Relaxed structures: LiAgTa2O6

In LiAgTa2O6, a fraction x of the Ta atoms was replaced by Nb. Every composition used one cell of 10 atoms with 2 of these sites, and the atoms and the lattice relaxed.

LiAgTa2O6 (R3), relaxed in HSE06 (our DFT code):
{"group": "R3", "cell": {"a": 5.381, "c": 13.859}, "sites": [["Ag", "3a", 0, 0, 0.9693], ["Li", "3a", 0, 0, 0.5122], ["O", "9b", 0.0693, 0.7352, 0.7939], ["O", "9b", 0.1069, 0.3432, 0.2901], ["Ta", "3a", 0, 0, 0.2177], ["Ta", "3a", 0, 0, 0.7231]]}

LiAgTa2O6 (R3), relaxed in rSCAN (VASP):
{"group": "R3", "cell": {"a": 5.369, "c": 13.859}, "sites": [["Ag", "3a", 0, 0, 0.9694], ["Li", "3a", 0, 0, 0.509], ["O", "9b", 0.0622, 0.7281, 0.7944], ["O", "9b", 0.1024, 0.3431, 0.2909], ["Ta", "3a", 0, 0, 0.2172], ["Ta", "3a", 0, 0, 0.7227]]}

LiAgTaNbO6 (R3), relaxed in HSE06 (our DFT code):
{"group": "R3", "cell": {"a": 5.373, "c": 13.893}, "sites": [["Ag", "3a", 0, 0, 0.9712], ["Li", "3a", 0, 0, 0.5108], ["Nb", "3a", 0, 0, 0.2201], ["O", "9b", 0.0652, 0.7318, 0.7931], ["O", "9b", 0.106, 0.3423, 0.2892], ["Ta", "3a", 0, 0, 0.7252]]}

LiAgTaNbO6 (R3), relaxed in r2SCAN (our DFT code):
{"group": "R3", "cell": {"a": 5.369, "c": 13.901}, "sites": [["Ag", "3a", 0, 0, 0.0289], ["Li", "3a", 0, 0, 0.4912], ["Nb", "3a", 0, 0, 0.78], ["O", "9b", 0.0097, 0.4354, 0.0435], ["O", "9b", 0.0592, 0.7258, 0.8735], ["Ta", "3a", 0, 0, 0.2747]]}

LiAgTaNbO6 (R3), relaxed in rSCAN (VASP):
{"group": "R3", "cell": {"a": 5.378, "c": 13.947}, "sites": [["Ag", "3a", 0, 0, 0.9716], ["Li", "3a", 0, 0, 0.5085], ["Nb", "3a", 0, 0, 0.2194], ["O", "9b", 0.0014, 0.6117, 0.4596], ["O", "9b", 0.1, 0.3452, 0.2903], ["Ta", "3a", 0, 0, 0.7249]]}

LiAgNb2O6 (R3), relaxed in HSE06 (our DFT code) (doubtful: two programs disagree under PBEsol):
{"group": "R3", "cell": {"a": 5.384, "c": 13.947}, "sites": [["Ag", "3a", 0, 0, 0.9723], ["Li", "3a", 0, 0, 0.515], ["Nb", "3a", 0, 0, 0.222], ["Nb", "3a", 0, 0, 0.7278], ["O", "9b", 0.0011, 0.6003, 0.4582], ["O", "9b", 0.1051, 0.3424, 0.2874]]}

LiAgNb2O6 (R3), relaxed in r2SCAN (our DFT code) (doubtful: two programs disagree under PBEsol):
{"group": "R3", "cell": {"a": 5.379, "c": 13.958}, "sites": [["Ag", "3a", 0, 0, 0.0278], ["Li", "3a", 0, 0, 0.4876], ["Nb", "3a", 0, 0, 0.2722], ["Nb", "3a", 0, 0, 0.7783], ["O", "9b", 0.0097, 0.4338, 0.0452], ["O", "9b", 0.0592, 0.7255, 0.8748]]}

LiAgNb2O6 (R3), relaxed in LDA (SIESTA):
{"group": "R3", "cell": {"a": 5.303, "c": 13.747}, "sites": [["Ag", "3a", 0, 0, 0.9685], ["Li", "3a", 0, 0, 0.508], ["Nb", "3a", 0, 0, 0.2191], ["Nb", "3a", 0, 0, 0.7261], ["O", "9b", 0.0529, 0.7166, 0.7935], ["O", "9b", 0.0957, 0.3445, 0.2907]]}
